Relaxed structures: ZrNb5CN5

In ZrNb5CN5, every Nb atom was replaced by V or Ta. Each began in the structure of ZrNb5CN5, and the atoms and the lattice relaxed within its symmetry.

ZrNb5CN5 (P3m1), relaxed in LDA (SIESTA):
{"group": "P3m1", "cell": {"a": 2.994, "c": 16.452}, "sites": [["C", "1a", 0, 0, 0.8382], ["N", "1a", 0, 0, 0.0037], ["N", "1a", 0, 0, 0.1673], ["N", "1a", 0, 0, 0.3327], ["N", "1a", 0, 0, 0.498], ["N", "1a", 0, 0, 0.6605], ["Nb", "1b", "1/3", "2/3", 0.084], ["Nb", "1b", "1/3", "2/3", 0.4155], ["Nb", "1c", "2/3", "1/3", 0.25], ["Nb", "1c", "2/3", "1/3", 0.5821], ["Nb", "1c", "2/3", "1/3", 0.916], ["Zr", "1b", "1/3", "2/3", 0.7522]]}

ZrV5CN5 (P3m1), relaxed in PBEsol (VASP):
{"group": "P3m1", "cell": {"a": 2.832, "c": 15.512}, "sites": [["C", "1a", 0, 0, 0.8488], ["N", "1a", 0, 0, 0.0087], ["N", "1a", 0, 0, 0.169], ["N", "1a", 0, 0, 0.3309], ["N", "1a", 0, 0, 0.4926], ["N", "1a", 0, 0, 0.6518], ["V", "1b", "1/3", "2/3", 0.0874], ["V", "1b", "1/3", "2/3", 0.4117], ["V", "1c", "2/3", "1/3", 0.2499], ["V", "1c", "2/3", "1/3", 0.5752], ["V", "1c", "2/3", "1/3", 0.9225], ["Zr", "1b", "1/3", "2/3", 0.7516]]}

ZrV5CN5 (P3m1), relaxed in LDA (SIESTA):
{"group": "P3m1", "cell": {"a": 2.819, "c": 15.452}, "sites": [["C", "1a", 0, 0, 0.8488], ["N", "1a", 0, 0, 0.0086], ["N", "1a", 0, 0, 0.169], ["N", "1a", 0, 0, 0.3308], ["N", "1a", 0, 0, 0.4925], ["N", "1a", 0, 0, 0.6517], ["V", "1b", "1/3", "2/3", 0.0874], ["V", "1b", "1/3", "2/3", 0.4116], ["V", "1c", "2/3", "1/3", 0.2499], ["V", "1c", "2/3", "1/3", 0.5751], ["V", "1c", "2/3", "1/3", 0.9228], ["Zr", "1b", "1/3", "2/3", 0.7516]]}

ZrTa5CN5 (P3m1), relaxed in PBEsol (VASP):
{"group": "P3m1", "cell": {"a": 2.995, "c": 16.615}, "sites": [["C", "1a", 0, 0, 0.8386], ["N", "1a", 0, 0, 0.0035], ["N", "1a", 0, 0, 0.1669], ["N", "1a", 0, 0, 0.3329], ["N", "1a", 0, 0, 0.4984], ["N", "1a", 0, 0, 0.6603], ["Ta", "1b", "1/3", "2/3", 0.0834], ["Ta", "1b", "1/3", "2/3", 0.4159], ["Ta", "1c", "2/3", "1/3", 0.2498], ["Ta", "1c", "2/3", "1/3", 0.583], ["Ta", "1c", "2/3", "1/3", 0.915], ["Zr", "1b", "1/3", "2/3", 0.7524]]}

ZrTa5CN5 (P3m1), relaxed in LDA (SIESTA):
{"group": "P3m1", "cell": {"a": 2.975, "c": 16.523}, "sites": [["C", "1a", 0, 0, 0.839], ["N", "1a", 0, 0, 0.0036], ["N", "1a", 0, 0, 0.167], ["N", "1a", 0, 0, 0.3328], ["N", "1a", 0, 0, 0.4981], ["N", "1a", 0, 0, 0.66], ["Ta", "1b", "1/3", "2/3", 0.0836], ["Ta", "1b", "1/3", "2/3", 0.4157], ["Ta", "1c", "2/3", "1/3", 0.2498], ["Ta", "1c", "2/3", "1/3", 0.5826], ["Ta", "1c", "2/3", "1/3", 0.9154], ["Zr", "1b", "1/3", "2/3", 0.7524]]}

ZrV5CN5 (P3m1), held on the lattice of ZrNb5CN5, relaxed in r2SCAN (VASP):
{"group": "P3m1", "cell": {"a": 3.021, "c": 16.665}, "sites": [["C", "1a", 0, 0, 0.8485], ["N", "1a", 0, 0, 0.0105], ["N", "1a", 0, 0, 0.1696], ["N", "1a", 0, 0, 0.3313], ["N", "1a", 0, 0, 0.4933], ["N", "1a", 0, 0, 0.6525], ["V", "1b", "1/3", "2/3", 0.0861], ["V", "1b", "1/3", "2/3", 0.4125], ["V", "1c", "2/3", "1/3", 0.2498], ["V", "1c", "2/3", "1/3", 0.577], ["V", "1c", "2/3", "1/3", 0.9175], ["Zr", "1b", "1/3", "2/3", 0.7516]]}

ZrV5CN5 (P3m1), held on the lattice of ZrNb5CN5, relaxed in PBEsol (VASP):
{"group": "P3m1", "cell": {"a": 3.005, "c": 16.473}, "sites": [["C", "1a", 0, 0, 0.8482], ["N", "1a", 0, 0, 0.0103], ["N", "1a", 0, 0, 0.1696], ["N", "1a", 0, 0, 0.3312], ["N", "1a", 0, 0, 0.4928], ["N", "1a", 0, 0, 0.6519], ["V", "1b", "1/3", "2/3", 0.0866], ["V", "1b", "1/3", "2/3", 0.4123], ["V", "1c", "2/3", "1/3", 0.2499], ["V", "1c", "2/3", "1/3", 0.5766], ["V", "1c", "2/3", "1/3", 0.9186], ["Zr", "1b", "1/3", "2/3", 0.7519]]}

ZrV5CN5 (P3m1), held on the lattice of ZrNb5CN5, relaxed in LDA (SIESTA):
{"group": "P3m1", "cell": {"a": 2.994, "c": 16.453}, "sites": [["C", "1a", 0, 0, 0.8483], ["N", "1a", 0, 0, 0.0103], ["N", "1a", 0, 0, 0.1696], ["N", "1a", 0, 0, 0.3311], ["N", "1a", 0, 0, 0.4925], ["N", "1a", 0, 0, 0.6516], ["V", "1b", "1/3", "2/3", 0.0868], ["V", "1b", "1/3", "2/3", 0.4121], ["V", "1c", "2/3", "1/3", 0.25], ["V", "1c", "2/3", "1/3", 0.5763], ["V", "1c", "2/3", "1/3", 0.9194], ["Zr", "1b", "1/3", "2/3", 0.7519]]}
